Relaxed structures: MoTe2

In a sheet of MoTe2, one Mo atom in 12 was replaced by In or W. All runs used one cell of 36 atoms, in which the atoms and the in-plane lattice relaxed.

W substituting for Mo in a sheet of MoTe2, 1 in 12, relaxed in PBEsol (GPAW):
36
Lattice="0 12.0731 0 -10.4556 -6.0365 0 0 0 16.6565" pbc="T T F"
Te -6.965 -4.021 6.525
Te -8.713 -1.004 6.526
Te -5.228 -1.005 6.526
Te -1.744 -1.007 6.526
Te -6.969 2.012 6.526
Te -3.486 2.011 6.526
Te -0.005 2.015 6.525
Te -8.713 5.024 6.525
Te -5.226 5.029 6.526
Te -1.742 5.031 6.526
Te -3.485 8.048 6.526
Te -0.001 8.049 6.526
W -8.713 -5.03 8.328
Mo -6.971 -2.008 8.328
Mo -3.487 -2.013 8.328
Mo -8.713 1.008 8.328
Mo -5.228 1.006 8.328
Mo -1.746 1.004 8.328
Mo -6.967 4.023 8.328
Mo -3.483 4.023 8.328
Mo 0 4.028 8.328
Mo -5.225 7.041 8.328
Mo -1.743 7.043 8.328
Mo -0.003 10.059 8.328
Te -6.965 -4.021 10.132
Te -8.713 -1.004 10.13
Te -5.228 -1.005 10.13
Te -1.744 -1.007 10.13
Te -6.969 2.012 10.13
Te -3.486 2.011 10.13
Te -0.005 2.015 10.132
Te -8.713 5.024 10.132
Te -5.226 5.029 10.13
Te -1.742 5.031 10.13
Te -3.485 8.048 10.13
Te -0.001 8.049 10.13
